BiNbCl8 (C2/m)

This crystal was built from BiNbBr8 (C2; itself made from TaCl4 by substitution) by replacing Br by Cl.

We optimised the atoms and lattice with plane-wave PBE+D3(BJ) in GPAW, keeping the symmetry. We then ran the hybrid HSE03 (VASP) on the result. For comparison we relaxed it with the machine-learned potential PET-OMat-S+D3(BJ).

Computing times, on virtual CPUs of a shared server
Method | k-points | One run
PBE+D3(BJ) (GPAW) | 4×4×4 | 2.5 min on 4 CPUs
HSE03 (VASP) | 2×2×2 | not given
PET-OMat-S+D3(BJ) | n/a | under 1 s on 1 CPU
One run is the wall time to compute the 10-atom cell from scratch, at fixed geometry with those k-points, plus any analysis of its bands, orbitals and charges, which differs between methods.

Spin-orbit coupling is left out of the properties listed below, though the crystal holds Bi.

The crystal is monoclinic (C2/m). Its primitive cell in JSON:
{"lattice_angstrom": [[-6.9612, -0.0502, 0.0259], [-2.642, 6.4405, 0.0259], [4.9582, -3.2994, -6.1831]], "species": ["Cl", "Cl", "Cl", "Cl", "Cl", "Cl", "Cl", "Cl", "Nb", "Bi"], "fractional": [[0.2226, 0.7226, 0.6756], [0.2774, 0.7774, 0.3244], [0.761, 0.8257, 0.8207], [0.1743, 0.239, 0.1793], [0.739, 0.6743, 0.1793], [0.3257, 0.261, 0.8207], [0.7307, 0.2307, 0.7129], [0.7693, 0.2693, 0.2871], [0.75, 0.25, 0.0], [0.25, 0.75, 0.0]]}

Property | Method and value
Band gap (eV) | PBE+D3(BJ) gives 0.52, HSE03 gives 0.92
Formation energy (eV/atom) | PBE+D3(BJ) gives −1.174, PET-OMat-S+D3(BJ) gives −1.315
Volume per atom (Å³) | PBE+D3(BJ) gives 27.68, PET-OMat-S+D3(BJ) gives 28.42
Bulk modulus (GPa) | PET-OMat-S+D3(BJ) gives 12

In PBE+D3(BJ) the gap is direct; the valence edge is mainly Cl p; the conduction edge is mainly Nb d.

At 0 K, PBE+D3(BJ) finds no imaginary vibration at the zone centre, though PET-OMat-S+D3(BJ) finds a vibration that is very soft or unstable.